Relaxed structures: BaPt2Cd4

In BaPt2Cd4, one Cd atom in 16 was replaced by Li, Zn or Hg. All runs used one cell of 28 atoms, in which the atoms and the lattice relaxed.

BaPt2Cd4 (P42/mnm), relaxed in r2SCAN:
{"group": "P4_2/mnm", "cell": {"a": 8.451, "c": 4.451}, "sites": [["Ba", "2a", 0, 0, 0], ["Cd", "8i", 0.0887, 0.3412, 0.5], ["Pt", "4f", 0.2208, 0.7792, 0.5]]}

BaPt2Cd4 (P42/mnm), relaxed in PBEsol:
{"group": "P4_2/mnm", "cell": {"a": 8.353, "c": 4.41}, "sites": [["Ba", "2a", 0, 0, 0], ["Cd", "8i", 0.089, 0.3425, 0.5], ["Pt", "4f", 0.2211, 0.7789, 0.5]]}

BaPt2Cd4 (P42/mnm), relaxed in r2SCAN+D3(BJ):
{"group": "P4_2/mnm", "cell": {"a": 8.382, "c": 4.431}, "sites": [["Ba", "2a", 0, 0, 0], ["Cd", "8i", 0.0892, 0.3422, 0.5], ["Pt", "4f", 0.2205, 0.7795, 0.5]]}

BaPt2Cd4 (P42/mnm), relaxed in HSE06:
{"group": "P4_2/mnm", "cell": {"a": 8.469, "c": 4.477}, "sites": [["Ba", "2a", 0, 0, 0], ["Cd", "8i", 0.0893, 0.3418, 0.5], ["Pt", "4f", 0.2221, 0.7779, 0.5]]}

Li substituting for Cd in BaPt2Cd4 (P42/mnm), 1 in 16, relaxed in r2SCAN:
28
Lattice="0 0 8.8615 8.4418 -0.0155 4.4307 -0.0155 8.4357 4.4307" pbc="T T T"
Cd 2.881 0.742 2.227
Cd 0.762 2.935 2.182
Cd 4.967 1.331 4.431
Pt 2.348 2.359 4.431
Cd 1.317 4.959 4.431
Cd 2.881 0.742 6.634
Pt 6.587 1.845 6.641
Pt 1.839 6.56 6.636
Cd 0.762 2.935 6.679
Ba 4.201 4.203 6.654
Ba 0.002 0.01 8.861
Cd 4.964 1.329 8.861
Pt 2.339 2.346 8.861
Cd 7.101 3.449 8.861
Li 1.293 5.007 8.861
Pt 6.056 6.052 8.861
Cd 3.407 7.031 8.861
Ba -0.008 8.431 8.861
Pt 6.587 1.845 11.082
Ba 4.201 4.203 11.069
Cd 7.696 5.537 11.089
Pt 1.839 6.56 11.087
Cd 5.546 7.669 11.069
Cd 7.156 3.467 13.292
Pt 6.084 6.064 13.292
Cd 3.477 7.081 13.292
Cd 7.696 5.537 15.495
Cd 5.546 7.669 15.515

Li substituting for Cd in BaPt2Cd4 (P42/mnm), 1 in 16, relaxed in PBEsol:
28
Lattice="0 0 8.8008 8.3399 -0.0181 4.4004 -0.0181 8.3187 4.4004" pbc="T T T"
Cd 2.854 0.732 2.21
Cd 0.759 2.911 2.171
Cd 4.91 1.297 4.4
Pt 2.315 2.319 4.4
Cd 1.288 4.894 4.4
Cd 2.854 0.732 6.591
Pt 6.506 1.824 6.594
Cd 0.759 2.911 6.63
Ba 4.153 4.142 6.606
Pt 1.817 6.457 6.597
Ba 0.002 0.008 8.801
Cd 4.908 1.299 8.801
Pt 2.307 2.313 8.801
Cd 7.028 3.396 8.801
Li 1.266 4.934 8.801
Pt 5.984 5.972 8.801
Cd 3.364 6.946 8.801
Ba -0.013 8.314 8.801
Pt 6.506 1.824 11.007
Ba 4.153 4.142 10.996
Cd 7.592 5.447 11.013
Pt 1.817 6.457 11.005
Cd 5.461 7.56 10.995
Cd 7.089 3.414 13.201
Pt 6.007 5.982 13.201
Cd 3.423 6.993 13.201
Cd 7.592 5.447 15.389
Cd 5.461 7.56 15.408

Li substituting for Cd in BaPt2Cd4 (P42/mnm), 1 in 16, relaxed in r2SCAN+D3(BJ):
28
Lattice="0 0 8.8268 8.3767 -0.017 4.4134 -0.0171 8.352 4.4134" pbc="T T T"
Cd 2.863 0.736 2.216
Cd 0.763 2.921 2.175
Cd 4.933 1.308 4.413
Pt 2.33 2.332 4.413
Cd 1.297 4.915 4.413
Cd 2.863 0.736 6.611
Pt 6.539 1.829 6.614
Ba 4.17 4.16 6.627
Pt 1.821 6.484 6.619
Cd 0.763 2.921 6.652
Ba 0.002 0.009 8.827
Cd 4.929 1.307 8.827
Pt 2.321 2.33 8.827
Cd 7.057 3.41 8.827
Li 1.283 4.954 8.827
Pt 6.01 5.994 8.827
Cd 3.378 6.969 8.827
Ba -0.01 8.344 8.827
Pt 6.539 1.829 11.04
Ba 4.17 4.16 11.026
Cd 7.627 5.471 11.049
Pt 1.821 6.484 11.034
Cd 5.491 7.591 11.027
Cd 7.118 3.43 13.24
Pt 6.028 6.004 13.24
Cd 3.437 7.017 13.24
Cd 7.627 5.471 15.432
Cd 5.491 7.591 15.454

Li substituting for Cd in BaPt2Cd4 (P42/mnm), 1 in 16, relaxed in HSE06:
28
Lattice="0 0 8.9177 8.4618 -0.022 4.4589 -0.0219 8.4474 4.4589" pbc="T T T"
Cd 2.891 0.745 2.244
Cd 0.771 2.945 2.196
Cd 4.983 1.327 4.459
Pt 2.342 2.353 4.459
Cd 1.309 4.972 4.459
Cd 2.891 0.745 6.674
Pt 6.59 1.857 6.682
Cd 0.771 2.945 6.722
Ba 4.211 4.206 6.696
Pt 1.848 6.552 6.682
Ba 0.001 0.009 8.918
Cd 4.982 1.32 8.918
Pt 2.334 2.327 8.918
Cd 7.123 3.444 8.918
Li 1.283 5.017 8.918
Pt 6.075 6.065 8.918
Cd 3.406 7.047 8.918
Ba -0.016 8.443 8.918
Ba 4.211 4.206 11.14
Cd 5.548 7.671 11.139
Pt 6.59 1.857 11.153
Cd 7.702 5.533 11.161
Pt 1.848 6.552 11.153
Cd 7.182 3.465 13.377
Pt 6.101 6.081 13.377
Cd 3.472 7.091 13.377
Cd 7.702 5.533 15.593
Cd 5.548 7.671 15.614

Zn substituting for Cd in BaPt2Cd4 (P42/mnm), 1 in 16, relaxed in r2SCAN:
28
Lattice="0 0 8.8765 8.5036 -0.0135 4.4382 -0.0137 8.3305 4.4382" pbc="T T T"
Cd 2.857 0.705 2.194
Cd 0.778 2.901 2.215
Ba 8.482 -0.007 4.438
Cd 5.012 1.317 4.438
Pt 2.381 2.292 4.438
Cd 1.335 4.899 4.438
Cd 2.857 0.705 6.683
Pt 6.65 1.856 6.65
Cd 0.778 2.901 6.662
Ba 4.255 4.151 6.655
Pt 1.832 6.385 6.747
Cd 5 1.315 8.876
Pt 2.366 2.411 8.876
Cd 7.16 3.424 8.876
Zn 1.497 4.89 8.876
Pt 6.126 6.016 8.876
Cd 3.496 6.999 8.876
Ba -0.008 8.301 8.876
Pt 1.832 6.385 11.005
Pt 6.65 1.856 11.103
Ba 4.255 4.151 11.098
Cd 7.711 5.46 11.13
Cd 5.58 7.606 11.097
Cd 7.205 3.449 13.315
Pt 6.06 6.011 13.315
Cd 3.421 6.991 13.315
Cd 7.711 5.46 15.5
Cd 5.58 7.606 15.532

Zn substituting for Cd in BaPt2Cd4 (P42/mnm), 1 in 16, relaxed in PBEsol:
28
Lattice="0 0 8.7976 8.398 -0.0152 4.3988 -0.0154 8.2415 4.3988" pbc="T T T"
Cd 2.833 0.7 2.176
Cd 0.769 2.881 2.195
Ba 8.377 -0.007 4.399
Cd 4.95 1.298 4.399
Pt 2.345 2.268 4.399
Cd 1.303 4.853 4.399
Cd 2.833 0.7 6.622
Pt 6.563 1.835 6.591
Cd 0.769 2.881 6.602
Ba 4.202 4.105 6.596
Pt 1.815 6.318 6.685
Cd 4.94 1.29 8.798
Pt 2.337 2.375 8.798
Cd 7.083 3.381 8.798
Zn 1.452 4.835 8.798
Pt 6.056 5.95 8.798
Cd 3.452 6.932 8.798
Ba -0.011 8.212 8.798
Pt 1.815 6.318 10.91
Pt 6.563 1.835 11.005
Ba 4.202 4.105 10.999
Cd 7.613 5.394 11.032
Cd 5.495 7.519 10.998
Cd 7.133 3.408 13.196
Pt 5.984 5.945 13.196
Cd 3.375 6.923 13.196
Cd 7.613 5.394 15.361
Cd 5.495 7.519 15.395

Zn substituting for Cd in BaPt2Cd4 (P42/mnm), 1 in 16, relaxed in r2SCAN+D3(BJ):
28
Lattice="0 0 8.8342 8.4343 -0.0139 4.4171 -0.0141 8.2649 4.4171" pbc="T T T"
Cd 2.841 0.703 2.183
Cd 0.776 2.887 2.205
Ba 8.415 -0.007 4.417
Cd 4.975 1.302 4.417
Pt 2.362 2.276 4.417
Cd 1.314 4.866 4.417
Pt 6.598 1.839 6.618
Cd 0.776 2.887 6.63
Ba 4.222 4.117 6.623
Cd 2.841 0.703 6.651
Pt 1.817 6.337 6.715
Cd 4.963 1.297 8.834
Pt 2.35 2.391 8.834
Cd 7.111 3.391 8.834
Zn 1.468 4.853 8.834
Pt 6.076 5.966 8.834
Cd 3.464 6.95 8.834
Ba -0.011 8.236 8.834
Pt 6.598 1.839 11.05
Ba 4.222 4.117 11.046
Pt 1.817 6.337 10.954
Cd 5.523 7.542 11.044
Cd 7.644 5.412 11.077
Cd 7.161 3.418 13.251
Pt 6.006 5.961 13.251
Cd 3.388 6.942 13.251
Cd 7.644 5.412 15.425
Cd 5.523 7.542 15.459

Zn substituting for Cd in BaPt2Cd4 (P42/mnm), 1 in 16, relaxed in HSE06:
28
Lattice="0 0 8.9241 8.5148 -0.015 4.4621 -0.0152 8.3632 4.4621" pbc="T T T"
Cd 2.87 0.717 2.211
Cd 0.781 2.916 2.225
Ba 8.491 -0.004 4.462
Cd 5.018 1.32 4.462
Pt 2.366 2.298 4.462
Cd 1.326 4.929 4.462
Cd 2.87 0.717 6.713
Pt 6.644 1.869 6.685
Cd 0.781 2.916 6.699
Ba 4.26 4.166 6.691
Pt 1.85 6.407 6.778
Cd 5.014 1.313 8.924
Pt 2.359 2.398 8.924
Cd 7.176 3.427 8.924
Zn 1.472 4.909 8.924
Pt 6.148 6.044 8.924
Cd 3.497 7.027 8.924
Ba -0.007 8.333 8.924
Pt 1.85 6.407 11.07
Pt 6.644 1.869 11.163
Ba 4.26 4.166 11.157
Cd 7.721 5.478 11.189
Cd 5.581 7.626 11.156
Cd 7.213 3.454 13.386
Pt 6.083 6.042 13.386
Cd 3.427 7.023 13.386
Cd 7.721 5.478 15.584
Cd 5.581 7.626 15.617

Hg substituting for Cd in BaPt2Cd4 (P42/mnm), 1 in 16, relaxed in r2SCAN:
28
Lattice="0 0 8.8973 8.4444 -0.0019 4.4487 -0.0019 8.4745 4.4487" pbc="T T T"
Cd 2.883 0.754 2.238
Cd 0.744 2.876 2.219
Cd 4.965 1.363 4.449
Pt 2.351 2.388 4.449
Cd 1.329 5 4.449
Ba 0 8.47 4.449
Cd 2.883 0.754 6.659
Pt 6.58 1.869 6.667
Cd 0.744 2.876 6.678
Ba 4.212 4.244 6.682
Pt 1.862 6.625 6.669
Cd 4.988 1.332 8.897
Pt 2.377 2.317 8.897
Cd 7.106 3.478 8.897
Hg 1.386 4.958 8.897
Pt 6.084 6.094 8.897
Cd 3.485 7.147 8.897
Ba 0.003 8.453 8.897
Pt 6.58 1.869 11.127
Ba 4.212 4.244 11.113
Cd 7.689 5.58 11.13
Pt 1.862 6.625 11.125
Cd 5.565 7.723 11.116
Cd 7.088 3.5 13.346
Pt 6.06 6.111 13.346
Cd 3.457 7.141 13.346
Cd 7.689 5.58 15.562
Cd 5.565 7.723 15.576

Hg substituting for Cd in BaPt2Cd4 (P42/mnm), 1 in 16, relaxed in PBEsol:
28
Lattice="0 0 8.8179 8.3487 -0.0012 4.4089 -0.0012 8.3721 4.4089" pbc="T T T"
Cd 2.862 0.746 2.218
Cd 0.739 2.855 2.198
Cd 4.911 1.335 4.409
Pt 2.321 2.354 4.409
Cd 1.304 4.942 4.409
Ba -0.001 8.37 4.409
Cd 2.862 0.746 6.6
Pt 6.503 1.85 6.608
Cd 0.739 2.855 6.619
Ba 4.166 4.192 6.622
Pt 1.844 6.538 6.613
Cd 4.933 1.305 8.818
Pt 2.347 2.293 8.818
Cd 7.038 3.433 8.818
Hg 1.351 4.903 8.818
Pt 6.022 6.025 8.818
Cd 3.445 7.067 8.818
Ba 0.004 8.353 8.818
Pt 6.503 1.85 11.028
Ba 4.166 4.192 11.014
Cd 7.6 5.501 11.031
Pt 1.844 6.538 11.022
Cd 5.491 7.628 11.016
Cd 7.02 3.456 13.227
Pt 5.994 6.041 13.227
Cd 3.414 7.068 13.227
Cd 7.6 5.501 15.422
Cd 5.491 7.628 15.437

Hg substituting for Cd in BaPt2Cd4 (P42/mnm), 1 in 16, relaxed in r2SCAN+D3(BJ):
28
Lattice="0 0 8.857 8.3764 -0.002 4.4285 -0.002 8.4058 4.4285" pbc="T T T"
Cd 2.869 0.752 2.229
Cd 0.743 2.862 2.208
Cd 4.928 1.343 4.428
Pt 2.333 2.371 4.428
Cd 1.309 4.964 4.428
Ba -0.002 8.403 4.428
Cd 2.869 0.752 6.628
Pt 6.529 1.852 6.637
Cd 0.743 2.862 6.649
Pt 1.845 6.572 6.64
Ba 4.178 4.209 6.652
Cd 4.953 1.311 8.857
Pt 2.36 2.3 8.857
Cd 7.058 3.445 8.857
Hg 1.365 4.923 8.857
Pt 6.035 6.042 8.857
Cd 3.453 7.095 8.857
Ba 0.003 8.385 8.857
Pt 6.529 1.852 11.077
Ba 4.178 4.209 11.062
Cd 7.623 5.526 11.08
Pt 1.845 6.572 11.074
Cd 5.512 7.656 11.065
Cd 7.039 3.468 13.285
Pt 6.008 6.06 13.285
Cd 3.424 7.093 13.285
Cd 7.623 5.526 15.491
Cd 5.512 7.656 15.506

Hg substituting for Cd in BaPt2Cd4 (P42/mnm), 1 in 16, relaxed in HSE06:
28
Lattice="0 0 8.9477 8.4637 -0.0034 4.4738 -0.0034 8.4865 4.4738" pbc="T T T"
Cd 2.893 0.758 2.248
Cd 0.751 2.891 2.231
Cd 4.98 1.357 4.474
Pt 2.343 2.375 4.474
Cd 1.326 5.011 4.474
Ba -0.003 8.484 4.474
Cd 2.893 0.758 6.699
Pt 6.583 1.884 6.704
Cd 0.751 2.891 6.717
Ba 4.222 4.248 6.719
Pt 1.878 6.616 6.712
Cd 5.003 1.328 8.948
Pt 2.371 2.316 8.948
Cd 7.128 3.477 8.948
Hg 1.378 4.971 8.948
Pt 6.113 6.115 8.948
Cd 3.488 7.155 8.948
Ba 0.003 8.465 8.948
Pt 6.583 1.884 11.191
Ba 4.222 4.248 11.176
Cd 7.701 5.581 11.195
Pt 1.878 6.616 11.184
Cd 5.569 7.728 11.179
Cd 7.113 3.5 13.421
Pt 6.083 6.132 13.421
Cd 3.455 7.157 13.421
Cd 7.701 5.581 15.648
Cd 5.569 7.728 15.664
